Computed properties of KRbMgZn2Se4 (Cm)

This crystal was derived from Rb2MgZn2Se4 (C2/m) by replacing 50% of the Rb by K in an ordered pattern.

How was it computed?
Structure relaxed by r2SCAN in our DFT code. Also run on that structure: the hybrid HSE06 (our DFT code). Relaxed separately: PBEsol (our DFT code) and the machine-learned potential SevenNet-l3i5.

Computing times, on virtual CPUs of a shared AMD EPYC server
Method | k-points | One run
r2SCAN (our DFT code) | 6×3×6 | 98 s on 1 CPU
PBEsol (our DFT code) | 6×3×6 | 61 s on 1 CPU
r2SCAN+D4 (our DFT code) | 6×3×6 | 52 s on 1 CPU
r2SCAN-L (VASP) | 6×3×6 | not given
RS-DDH (VASP) | 4×2×4 | not given
HSE06 (our DFT code) | 4×2×4 | 55 s on 2 CPUs
SevenNet-l3i5 | n/a | under 1 s on 1 CPU
One run is the wall time to compute the 9-atom cell from scratch, at fixed geometry with those k-points, plus any analysis of its bands, orbitals and charges, which differs between methods. One run of RS-DDH (VASP) leaves out the run for its permittivity.

Where are the atoms?
data_KRbMgZn2Se4
_symmetry_space_group_name_H-M 'Cm'
_symmetry_Int_Tables_number 8
_cell_length_a 15.728
_cell_length_b 3.999
_cell_length_c 7.816
_cell_angle_alpha 90
_cell_angle_beta 108.27
_cell_angle_gamma 90
loop_
_atom_site_label
_atom_site_fract_x
_atom_site_fract_y
_atom_site_fract_z
Mg1 0.991 0 0.9924
Zn1 0.6706 0 0.9844
Zn2 0.3281 0 0.0212
Se1 0.7947 0 0.821
Se2 0.2112 0 0.1817
Se3 0.5203 0 0.7813
Se4 0.479 0 0.2201
K1 0.8789 0 0.4566
Rb1 0.1262 0 0.5413

What is known of its stability?
At 0 K, r2SCAN finds no imaginary vibration at the zone centre.

What does the calculation predict?
Property | r2SCAN | HSE06 | PBEsol | SevenNet-l3i5
Band gap (eV) | 2.51 | 2.91 | 1.91 | n/a
Formation energy (eV/atom) | −1.199 | n/a | −1.004 | −1.026
Volume per atom (Å³) | 25.94 | n/a | 25.14 | 26.85
Mean static permittivity | 14.9 | n/a | 14.5 | n/a
Bulk modulus (GPa) | n/a | n/a | 30 | 26
Harmonic-mean electron mass (m_e) | 0.227 | n/a | 0.188 | n/a
Long-wavelength refractive index | 2.17 | n/a | 2.33 | n/a
Shear modulus (GPa) | n/a | n/a | 17 | 12

In r2SCAN the valence edge is mainly Se p.